Relaxed structures: CrGaF6

The Ga and Cr atoms of CrGaF6 were arranged in different patterns on the sites that they share. All patterns used one cell of 24 atoms with 6 of these sites, and the atoms and the lattice relaxed.

CrGaF6 (R-3), spin-polarized, relaxed in HSE06 (VASP):
{"group": "R-3", "cell": {"a": 5.09, "c": 13.17}, "sites": [["Cr", "3b", 0, 0, 0.5], ["F", "18f", 0.0015, 0.4003, 0.7496], ["Ga", "3a", 0, 0, 0]]}

CrGaF6 (R-3), spin-polarized, relaxed in r2SCAN (VASP):
{"group": "R-3", "cell": {"a": 4.926, "c": 13.22}, "sites": [["Cr", "3b", 0, 0, 0.5], ["F", "18f", 0.0015, 0.3737, 0.7495], ["Ga", "3a", 0, 0, 0]]}

CrGaF6 (P3), spin-polarized, relaxed in PBEsol (GPAW):
{"group": "P3", "cell": {"a": 4.944, "c": 13.263}, "sites": [["Cr", "1a", 0, 0, 0.3324], ["Cr", "1a", 0, 0, 0.8339], ["Cr", "1b", "1/3", "2/3", 0.1679], ["F", "3d", 0, 0.6315, 0.5833], ["F", "3d", 0.0019, 0.3722, 0.0844], ["F", "3d", 0.0356, 0.7023, 0.2502], ["F", "3d", 0.0364, 0.3317, 0.7507], ["F", "3d", 0.3313, 0.2949, 0.9171], ["F", "3d", 0.3319, 0.0371, 0.4158], ["Ga", "1b", "1/3", "2/3", 0.6671], ["Ga", "1c", "2/3", "1/3", 0.0007], ["Ga", "1c", "2/3", "1/3", 0.4996]]}

CrGaF6 (P3), spin-polarized, relaxed in r2SCAN (VASP):
{"group": "P3", "cell": {"a": 4.921, "c": 13.226}, "sites": [["Cr", "1a", 0, 0, 0.3339], ["Cr", "1a", 0, 0, 0.8334], ["Cr", "1b", "1/3", "2/3", 0.1669], ["F", "3d", 0.0348, 0.7013, 0.2504], ["F", "3d", 0.0406, 0.3348, 0.7495], ["F", "3d", 0.3347, 0.0399, 0.4178], ["F", "3d", 0.3348, 0.2949, 0.9172], ["F", "3d", 0.3727, 0.0014, 0.083], ["F", "3d", 0.3748, 0.3747, 0.5836], ["Ga", "1b", "1/3", "2/3", 0.6663], ["Ga", "1c", "2/3", "1/3", 0.0001], ["Ga", "1c", "2/3", "1/3", 0.5007]]}

CrGaF6 (P-3), spin-polarized, relaxed in PBEsol (GPAW):
{"group": "P-3", "cell": {"a": 4.94, "c": 13.259}, "sites": [["Cr", "1b", 0, 0, 0.5], ["Cr", "2d", "1/3", "2/3", 0.6651], ["F", "6g", 0.0014, 0.6299, 0.7485], ["F", "6g", 0.0343, 0.7013, 0.0839], ["F", "6g", 0.0362, 0.3335, 0.5826], ["Ga", "1a", 0, 0, 0], ["Ga", "2d", "1/3", "2/3", 0.1676]]}

CrGaF6 (P-3), spin-polarized, relaxed in r2SCAN (VASP):
{"group": "P-3", "cell": {"a": 4.916, "c": 13.23}, "sites": [["Cr", "1b", 0, 0, 0.5], ["Cr", "2d", "1/3", "2/3", 0.6671], ["F", "6g", 0.0013, 0.373, 0.2489], ["F", "6g", 0.0343, 0.3332, 0.5836], ["F", "6g", 0.0414, 0.708, 0.083], ["Ga", "1a", 0, 0, 0], ["Ga", "2d", "1/3", "2/3", 0.1659]]}
